Relaxed structures: BTaO4

Films of BTaO4 with (110) faces were cut to different thicknesses. Each has the bulk's composition, and bare surfaces. The in-plane lattice was held at the bulk's, and all atoms relaxed.

The (110) surface of BTaO4 (I41/amd), 4.4 Å film, relaxed in PBEsol (VASP):
12
Lattice="5.1856 0.0001 0 -2.2786 4.6581 0 0 0 16.7715" pbc="T T F"
O 0.353 1.65 6.381
O 2.554 3.009 6.381
B 1.453 2.329 7.076
Ta 0 0 7.376
O 1.736 1.065 7.975
O 1.171 3.594 7.975
O 4.329 1.065 8.797
O -1.422 3.594 8.797
Ta 2.593 0 9.396
B -1.139 2.329 9.695
O 2.946 1.65 10.391
O -0.039 3.009 10.391

The (110) surface of BTaO4 (I41/amd), 6.6 Å film, relaxed in PBEsol (VASP):
18
Lattice="5.1856 0.0001 0 -2.2786 4.6581 0 0 0 18.9712" pbc="T T F"
O 0.359 1.635 6.389
O 2.548 3.023 6.389
B 1.453 2.329 7.124
Ta 0 0 7.374
O 1.729 1.087 8.014
O 1.178 3.571 8.014
O 4.218 1.093 8.713
O -1.311 3.565 8.713
Ta 2.593 0 9.486
B -1.139 2.329 9.486
O 2.86 1.94 10.259
O 0.047 2.718 10.259
O 1.237 0.298 10.957
O 1.67 4.36 10.957
Ta 1.453 2.329 11.598
B 0 0 11.847
O 0.143 1.288 12.582
O 2.764 3.37 12.582

The (110) surface of BTaO4 (I41/amd), 8.8 Å film, relaxed in PBEsol (VASP):
24
Lattice="5.1856 0.0001 0 -2.2786 4.6581 0 0 0 21.1708" pbc="T T F"
O 0.358 1.635 6.389
O 2.549 3.023 6.389
B 1.453 2.329 7.119
Ta 0 0 7.375
O 1.734 1.085 8.007
O 1.173 3.574 8.007
O 4.221 1.09 8.721
O -1.314 3.568 8.721
Ta 2.593 0 9.476
B -1.139 2.329 9.514
O 2.877 1.922 10.286
O 0.03 2.736 10.286
O 1.17 0.407 10.885
O 1.737 4.251 10.885
B 0 0 11.657
Ta 1.453 2.329 11.695
O -0.175 1.239 12.45
O 3.082 3.419 12.45
O 2.312 1.245 13.164
O 0.595 3.414 13.164
Ta -1.139 2.329 13.796
B 2.593 0 14.051
O 3.689 0.694 14.781
O -0.782 3.964 14.781
